Relaxed structures: SrLuCuSe3

In SrLuCuSe3, one Se atom in 18 (5-fold site) was replaced by P, S or Te. All runs used one cell of 36 atoms, in which the atoms and the lattice relaxed.

SrLuCuSe3 (Cmcm), relaxed in r2SCAN+D3(BJ)-ATM:
{"group": "Cmcm", "cell": {"a": 4.026, "b": 13.431, "c": 10.372}, "sites": [["Cu", "4c", 0, 0.4707, 0.75], ["Lu", "4a", 0, 0, 0], ["Se", "4c", 0, 0.0771, 0.75], ["Se", "8f", 0, 0.3622, 0.5623], ["Sr", "4c", 0, 0.2488, 0.25]]}

P substituting for Se (5-fold site) in SrLuCuSe3 (Cmcm), 1 in 18, relaxed in r2SCAN:
36
Lattice="6.0383 6.7922 -0.1486 -6.0383 6.7922 -0.1486 0 -0.2303 10.4457" pbc="T T T"
Lu 2.013 6.802 -0.138
Se -4.026 8.636 0.553
Se 0.01 8.631 0.587
Se 4.015 8.631 0.587
Se 0.006 12.47 2.284
Se -2.018 5.678 2.432
Cu -4.026 7.117 2.45
Se 2.013 5.677 2.451
Cu -0.011 7.099 2.468
Cu 4.037 7.099 2.468
Sr -2.01 10.092 2.531
Sr -0.003 3.3 2.68
Sr 2.013 10.133 2.691
Se -4.026 8.551 4.428
Se -0.028 8.502 4.455
Se 4.053 8.502 4.455
Lu -5.96 6.609 5.096
Lu -2.092 6.609 5.096
Lu 2.013 6.68 5.08
P -4.026 4.842 5.723
Se 0.014 4.817 5.708
Se 4.011 4.817 5.708
Sr 0.032 10.082 7.399
Sr -2.045 3.29 7.547
Sr 2.013 3.254 7.639
Cu -4.026 6.182 7.565
Cu -0.002 6.256 7.685
Cu 4.028 6.256 7.685
Se -2.01 7.682 7.707
Se 2.013 7.676 7.708
Se -0.003 0.89 7.856
Se -0.002 4.739 9.585
Se 4.028 4.739 9.585
Se -4.026 4.765 9.566
Lu -2.007 6.576 10.289
Lu -0.006 -0.216 10.438

P substituting for Se (5-fold site) in SrLuCuSe3 (Cmcm), 1 in 18, relaxed in PBEsol:
36
Lattice="5.9621 6.6914 -0.1385 -5.9621 6.6914 -0.1385 0 -0.2145 10.3013" pbc="T T T"
Lu 1.987 6.699 -0.129
Se -3.975 8.541 0.537
Se 0.013 8.536 0.571
Se 3.961 8.536 0.571
Se 0.006 12.28 2.263
Se -1.993 5.589 2.402
Se 1.987 5.587 2.423
Cu -3.975 7.022 2.421
Cu -0.008 7.004 2.439
Cu 3.983 7.004 2.439
Sr -1.984 9.942 2.499
Sr -0.003 3.25 2.638
Sr 1.987 9.981 2.655
Se -0.031 8.408 4.409
Se 4.006 8.408 4.409
Se -3.975 8.456 4.381
Lu -5.887 6.515 5.031
Lu -2.062 6.515 5.031
Lu 1.987 6.587 5.017
P -3.975 4.749 5.646
Se 0.014 4.723 5.631
Se 3.961 4.723 5.631
Sr 0.032 9.945 7.325
Sr 1.987 3.218 7.545
Sr -2.019 3.254 7.463
Cu -3.975 6.103 7.482
Cu -0.001 6.163 7.588
Cu 3.976 6.163 7.588
Se -1.984 7.585 7.605
Se 1.987 7.58 7.612
Se -0.003 0.894 7.744
Se -0.004 4.649 9.477
Se 3.978 4.649 9.477
Se -3.975 4.675 9.46
Lu -1.981 6.494 10.153
Lu -0.006 -0.197 10.292

P substituting for Se (5-fold site) in SrLuCuSe3 (Cmcm), 1 in 18, relaxed in r2SCAN+D3(BJ)-ATM:
36
Lattice="6.0134 6.7401 -0.1251 -6.0134 6.7401 -0.1251 0 -0.1939 10.3796" pbc="T T T"
Lu 2.004 6.749 -0.116
Se -4.009 8.592 0.554
Se 0.011 8.586 0.587
Se 3.998 8.586 0.587
Se 0.006 12.385 2.315
Se -2.01 5.645 2.44
Se 2.004 5.644 2.459
Cu -4.009 7.084 2.455
Cu -0.011 7.066 2.473
Cu 4.02 7.066 2.473
Sr -2.001 10.03 2.527
Sr -0.003 3.29 2.652
Sr 2.004 10.068 2.682
Se -4.009 8.517 4.425
Se -0.028 8.468 4.452
Se 4.037 8.468 4.452
Lu -5.936 6.575 5.085
Lu -2.081 6.575 5.085
Lu 2.004 6.646 5.07
P -4.009 4.811 5.709
Se 0.014 4.783 5.692
Se 3.995 4.783 5.692
Sr 0.031 10.023 7.411
Sr -2.036 3.283 7.536
Cu -4.009 6.152 7.548
Sr 2.004 3.249 7.623
Cu -0.003 6.221 7.66
Cu 4.012 6.221 7.66
Se -2.001 7.648 7.678
Se 2.004 7.64 7.681
Se -0.003 0.908 7.803
Se -4.009 4.74 9.546
Se -0.003 4.715 9.565
Se 4.012 4.715 9.565
Lu -1.999 6.561 10.246
Lu -0.006 -0.179 10.371

P substituting for Se (5-fold site) in SrLuCuSe3 (Cmcm), 1 in 18, relaxed in HSE06:
36
Lattice="6.06 6.7941 -0.1753 -6.06 6.7941 -0.1753 0 -0.2704 10.4953" pbc="T T T"
Lu 2.02 6.806 -0.163
Se -4.04 8.635 0.538
Se 0.009 8.631 0.567
Se 4.031 8.631 0.567
Se -0.002 12.449 2.242
Se 2.02 5.649 2.439
Se -2.018 5.655 2.418
Cu -4.04 7.091 2.439
Cu -0.002 7.087 2.459
Cu 4.043 7.087 2.459
Sr -2.017 10.073 2.52
Sr -0.003 3.279 2.695
Sr 2.02 10.124 2.673
Se -4.04 8.538 4.436
Se -0.025 8.496 4.468
Se 4.065 8.496 4.468
Lu -5.987 6.596 5.087
Lu -2.093 6.596 5.087
Lu 2.02 6.66 5.078
P -4.04 4.807 5.703
Se 0.009 4.789 5.698
Se 4.031 4.789 5.698
Sr 0.031 10.063 7.387
Sr 2.02 3.238 7.645
Sr -2.051 3.269 7.562
Cu -4.04 6.154 7.568
Cu -0.003 6.241 7.691
Cu 4.043 6.241 7.691
Se -2.024 7.668 7.715
Se 2.02 7.667 7.718
Se 0.004 0.874 7.891
Se -4.04 4.725 9.588
Se -0.001 4.705 9.598
Se 4.041 4.705 9.598
Lu -2.017 6.537 10.31
Lu -0.003 -0.258 10.486

S substituting for Se (5-fold site) in SrLuCuSe3 (Cmcm), 1 in 18, relaxed in r2SCAN:
36
Lattice="6.0509 6.7481 -0.0657 -6.0509 6.7481 -0.0657 0 -0.1017 10.4284" pbc="T T T"
Lu -2.017 6.741 -0.066
Lu 2.017 6.74 -0.062
Lu 0 13.489 -0.131
Se -4.034 8.584 0.61
Se 0.001 8.581 0.618
Se 4.033 8.581 0.618
Se -2.023 5.674 2.544
Se 2.017 5.677 2.54
Cu -4.034 7.11 2.542
Cu -0.002 7.107 2.548
Cu 4.036 7.107 2.548
Se 0.006 12.422 2.478
Sr -0.002 3.323 2.631
Sr -2.015 10.071 2.565
Sr 2.017 10.061 2.586
Se -0.008 8.548 4.522
Se 4.042 8.548 4.522
Se -4.034 8.555 4.509
Lu -6.011 6.673 5.165
Lu -2.057 6.673 5.165
Lu 2.017 6.702 5.152
Se -0.004 4.847 5.785
Se 4.038 4.847 5.785
S -4.034 4.96 5.83
Sr 0.02 10.088 7.596
Sr -2.037 3.34 7.662
Sr 2.017 3.316 7.736
Cu -4.034 6.272 7.727
Se -0.006 0.971 7.834
Cu 0.001 6.284 7.759
Cu 4.033 6.284 7.759
Se -2.011 7.719 7.768
Se 2.017 7.717 7.766
Se -4.034 4.8 9.666
Se -0.006 4.797 9.682
Se 4.04 4.797 9.682

S substituting for Se (5-fold site) in SrLuCuSe3 (Cmcm), 1 in 18, relaxed in PBEsol:
36
Lattice="5.976 6.6484 -0.0421 -5.976 6.6484 -0.0421 0 -0.0651 10.2928" pbc="T T T"
Lu -0.001 13.288 -0.083
Lu -1.991 6.64 -0.041
Lu 1.992 6.636 -0.038
Se -3.984 8.488 0.606
Se 0.002 8.485 0.612
Se 3.982 8.485 0.612
Se -1.998 5.591 2.536
Se 1.992 5.594 2.533
Cu -3.984 7.02 2.532
Cu -0.002 7.016 2.536
Cu 3.986 7.016 2.536
Sr -1.99 9.925 2.542
Se 0.006 12.24 2.494
Sr -0.002 3.276 2.584
Sr 1.992 9.914 2.564
Se -3.984 8.474 4.477
Se -0.011 8.465 4.488
Se 3.995 8.465 4.488
Lu -5.937 6.592 5.122
Lu -2.031 6.592 5.122
Lu 1.992 6.623 5.108
Se -0.002 4.766 5.726
Se 3.986 4.766 5.726
S -3.984 4.884 5.785
Sr -2.015 3.324 7.592
Sr 0.023 9.973 7.55
Se -0.008 0.992 7.732
Sr 1.992 3.298 7.664
Cu -3.984 6.208 7.658
Cu 0.001 6.21 7.679
Cu 3.983 6.21 7.679
Se -1.984 7.641 7.69
Se 1.992 7.635 7.688
Se -3.984 4.731 9.585
Se -0.007 4.726 9.595
Se 3.991 4.726 9.595

S substituting for Se (5-fold site) in SrLuCuSe3 (Cmcm), 1 in 18, relaxed in r2SCAN+D3(BJ)-ATM:
36
Lattice="6.0243 6.7044 -0.0566 -6.0243 6.7044 -0.0566 0 -0.0876 10.368" pbc="T T T"
Lu -2.007 6.697 -0.057
Lu 2.008 6.696 -0.052
Lu -0.001 13.401 -0.113
Se -4.016 8.543 0.605
Se 0.002 8.54 0.612
Se 4.014 8.54 0.612
Se -2.014 5.64 2.538
Se 2.008 5.643 2.535
Cu -4.016 7.073 2.535
Cu -0.002 7.071 2.541
Cu 4.018 7.071 2.541
Se 0.006 12.344 2.481
Sr -0.002 3.307 2.611
Sr -2.006 10.011 2.554
Sr 2.008 10.002 2.579
Se -4.016 8.518 4.496
Se -0.009 8.511 4.508
Se 4.025 8.511 4.508
Lu -5.986 6.636 5.143
Lu -2.047 6.636 5.143
Lu 2.008 6.666 5.131
Se -0.004 4.81 5.756
Se 4.02 4.81 5.756
S -4.016 4.92 5.801
Sr -2.029 3.326 7.631
Sr 0.021 10.03 7.574
Sr 2.008 3.302 7.703
Cu -4.016 6.236 7.693
Cu 0.001 6.247 7.723
Cu 4.016 6.247 7.723
Se -2.003 7.68 7.731
Se 2.008 7.677 7.73
Se -0.006 0.975 7.788
Se -4.016 4.768 9.63
Se -0.006 4.764 9.645
Se 4.022 4.764 9.645

S substituting for Se (5-fold site) in SrLuCuSe3 (Cmcm), 1 in 18, relaxed in HSE06:
36
Lattice="6.0752 6.7615 -0.1013 -6.0752 6.7615 -0.1013 0 -0.1566 10.4703" pbc="T T T"
Lu 2.025 6.755 -0.097
Se -4.05 8.597 0.585
Se 0.001 8.593 0.596
Se 4.049 8.593 0.596
Se 0.007 12.41 2.413
Se -2.032 5.648 2.515
Se 2.025 5.652 2.512
Cu -4.05 7.096 2.515
Cu -0.003 7.09 2.524
Cu 4.053 7.09 2.524
Sr -2.023 10.064 2.555
Sr 2.025 10.055 2.583
Sr -0.002 3.303 2.656
Se -4.05 8.549 4.504
Se -0.008 8.54 4.517
Se 4.058 8.54 4.517
Lu -6.035 6.658 5.149
Lu -2.066 6.658 5.149
Lu 2.025 6.686 5.138
Se -0.005 4.824 5.76
Se 4.055 4.824 5.76
S -4.05 4.939 5.802
Sr 0.019 10.08 7.544
Sr -2.044 3.318 7.646
Sr 2.025 3.293 7.718
Cu -4.05 6.262 7.727
Cu 0.002 6.272 7.753
Cu 4.049 6.272 7.753
Se -2.019 7.716 7.765
Se 2.025 7.715 7.764
Se -0.006 0.954 7.866
Se -4.05 4.76 9.66
Se -0.005 4.758 9.676
Se 4.055 4.758 9.676
Lu 0 13.36 10.266
Lu -2.025 6.598 10.367

Te substituting for Se (5-fold site) in SrLuCuSe3 (Cmcm), 1 in 18, relaxed in r2SCAN:
36
Lattice="6.0898 6.7951 0.0904 -6.0898 6.7951 0.0904 0 0.1398 10.4672" pbc="T T T"
Lu 0.002 0.013 -0.001
Lu -2.032 6.808 0.09
Se -4.06 8.662 0.725
Se 0 8.661 0.727
Se 4.06 8.661 0.727
Sr 0.003 3.421 2.582
Sr 2.03 10.232 2.645
Se -2.022 5.796 2.7
Se 2.03 5.783 2.71
Cu -4.06 7.219 2.704
Cu 0.004 7.207 2.696
Cu 4.056 7.207 2.696
Sr -2.033 10.217 2.672
Se -0.008 12.591 2.791
Se -4.06 8.704 4.629
Se 0.018 8.707 4.601
Se 4.042 8.707 4.601
Lu -1.973 6.908 5.3
Lu 2.03 6.856 5.324
Lu 6.032 6.908 5.3
Te -4.06 4.852 5.942
Se 0.007 5.03 6.021
Se 4.053 5.03 6.021
Se 0.01 1.146 7.834
Cu -4.06 6.508 7.94
Cu -0.002 6.519 7.941
Cu 4.062 6.519 7.941
Se -2.04 7.941 7.924
Se 2.03 7.942 7.934
Sr 2.03 3.535 7.959
Sr -1.993 3.484 8.111
Sr -0.037 10.279 8.201
Se -4.06 5.096 9.943
Se 0.009 5.092 9.929
Se 4.051 5.092 9.929
Lu 2.03 6.943 10.552

Te substituting for Se (5-fold site) in SrLuCuSe3 (Cmcm), 1 in 18, relaxed in PBEsol:
36
Lattice="6.011 6.6976 0.0712 -6.011 6.6976 0.0712 0 0.1102 10.3271" pbc="T T T"
Lu 0.003 0.011 0
Lu -2.006 6.709 0.072
Se -4.007 8.563 0.696
Se -0.004 8.562 0.696
Se 4.011 8.562 0.696
Sr 0.003 3.361 2.558
Se -1.998 5.697 2.649
Cu 0.002 7.103 2.643
Cu 4.006 7.103 2.643
Sr -2.007 10.059 2.629
Sr 2.004 10.07 2.586
Se 2.004 5.689 2.652
Cu -4.007 7.114 2.652
Se -0.006 12.394 2.72
Se 0.021 8.601 4.54
Se 3.986 8.601 4.54
Se -4.007 8.596 4.568
Lu 2.004 6.741 5.232
Lu -1.948 6.797 5.211
Lu 5.956 6.797 5.211
Te -4.007 4.739 5.824
Se 0.003 4.914 5.908
Se 4.004 4.914 5.908
Se 0.012 1.112 7.731
Sr 2.004 3.468 7.831
Cu -4.007 6.386 7.817
Cu 0 6.401 7.818
Cu 4.007 6.401 7.818
Se -2.016 7.81 7.803
Se 2.004 7.82 7.804
Sr -1.965 3.417 7.971
Sr -0.039 10.115 8.042
Se -4.007 4.966 9.793
Se 0.012 4.968 9.784
Se 3.996 4.968 9.784
Lu 2.004 6.82 10.39

Te substituting for Se (5-fold site) in SrLuCuSe3 (Cmcm), 1 in 18, relaxed in r2SCAN+D3(BJ)-ATM:
36
Lattice="6.0615 6.75 0.0741 -6.0615 6.75 0.0741 0 0.1145 10.4062" pbc="T T T"
Lu 0.002 0.013 0
Lu -2.023 6.763 0.074
Se -4.041 8.617 0.705
Se -0.002 8.615 0.704
Se 4.043 8.615 0.704
Sr 0.003 3.396 2.577
Sr 2.021 10.158 2.612
Se 2.021 5.739 2.675
Se -2.014 5.751 2.669
Cu -4.041 7.174 2.674
Cu 0.003 7.162 2.664
Cu 4.038 7.162 2.664
Sr -2.023 10.146 2.651
Se -0.007 12.501 2.743
Se -4.041 8.652 4.602
Se 0.018 8.653 4.572
Se 4.023 8.653 4.572
Lu 2.021 6.797 5.275
Lu -1.964 6.85 5.254
Lu 6.005 6.85 5.254
Te -4.041 4.795 5.882
Se 0.005 4.966 5.956
Se 4.036 4.966 5.956
Se 0.01 1.12 7.79
Sr 2.021 3.489 7.89
Cu -4.041 6.439 7.88
Cu -0.001 6.448 7.877
Cu 4.042 6.448 7.877
Se -2.031 7.87 7.864
Se 2.021 7.873 7.87
Sr -1.983 3.44 8.038
Sr -0.037 10.19 8.112
Se -4.041 5.024 9.872
Se 0.01 5.023 9.858
Se 4.031 5.023 9.858
Lu 2.021 6.873 10.474

Te substituting for Se (5-fold site) in SrLuCuSe3 (Cmcm), 1 in 18, relaxed in HSE06:
36
Lattice="6.1148 6.8085 0.0974 -6.1148 6.8085 0.0974 0 0.1505 10.5009" pbc="T T T"
Lu 0.002 0.012 0
Lu -2.04 6.821 0.097
Se -4.077 8.68 0.728
Se 0 8.68 0.729
Se 4.077 8.68 0.729
Sr 0.004 3.42 2.584
Se -2.029 5.79 2.716
Se 2.038 5.778 2.725
Cu -4.077 7.221 2.72
Cu 0.006 7.212 2.71
Cu 4.071 7.212 2.71
Sr -2.042 10.229 2.681
Sr 2.038 10.248 2.664
Se -0.009 12.599 2.814
Se 0.016 8.73 4.624
Se 4.06 8.73 4.624
Se -4.077 8.724 4.652
Lu -1.981 6.926 5.325
Lu 2.038 6.877 5.347
Lu 6.058 6.926 5.325
Te -4.077 4.862 5.963
Se 0.008 5.05 6.046
Se 4.069 5.05 6.046
Se 0.011 1.175 7.861
Sr 2.038 3.561 7.994
Cu -4.077 6.537 7.969
Cu -0.001 6.552 7.976
Cu 4.078 6.552 7.976
Se -2.05 7.984 7.958
Se 2.038 7.987 7.967
Sr -2.002 3.508 8.144
Sr -0.036 10.317 8.242
Se -4.077 5.113 9.987
Se 0.009 5.109 9.975
Se 4.068 5.109 9.975
Lu 2.038 6.967 10.593
